Relaxed structures: TaWCo6

A uniaxial stress strained TaWCo6 along [110]. Positive strain is tensile. The atoms and the rest of the lattice relaxed, so that the only stress is the imposed one.

TaWCo6 (P4/mmm), -1.2% uniaxial strain along [110], spin-polarized, relaxed in PBE (VASP):
{"group": "Cmmm", "cell": {"a": 5.049, "b": 5.114, "c": 7.265}, "sites": [["Co", "2b", 0, 0.5, 0], ["Co", "2c", 0, 0.5, 0.5], ["Co", "8m", 0.25, 0.25, 0.256], ["Ta", "2a", 0, 0, 0], ["W", "2d", 0, 0, 0.5]]}

TaWCo6 (P4/mmm), -2.4% uniaxial strain along [110], spin-polarized, relaxed in PBE (VASP):
{"group": "Cmmm", "cell": {"a": 4.987, "b": 5.118, "c": 7.303}, "sites": [["Co", "2b", 0, 0.5, 0], ["Co", "2c", 0, 0.5, 0.5], ["Co", "8m", 0.25, 0.25, 0.2559], ["Ta", "2a", 0, 0, 0], ["W", "2d", 0, 0, 0.5]]}

TaWCo6 (P4/mmm), -3.6% uniaxial strain along [110], spin-polarized, relaxed in PBE (VASP):
{"group": "Cmmm", "cell": {"a": 4.926, "b": 5.122, "c": 7.346}, "sites": [["Co", "2b", 0, 0.5, 0], ["Co", "2c", 0, 0.5, 0.5], ["Co", "8m", 0.25, 0.25, 0.2559], ["Ta", "2a", 0, 0, 0], ["W", "2d", 0, 0, 0.5]]}

TaWCo6 (P4/mmm), -3.6% uniaxial strain along [110], other dimensions held, spin-polarized, relaxed in PBE (VASP):
{"group": "Cmmm", "cell": {"a": 4.926, "b": 5.11, "c": 7.228}, "sites": [["Co", "2b", 0, 0.5, 0], ["Co", "2c", 0, 0.5, 0.5], ["Co", "8m", 0.25, 0.25, 0.2556], ["Ta", "2a", 0, 0, 0], ["W", "2d", 0, 0, 0.5]]}
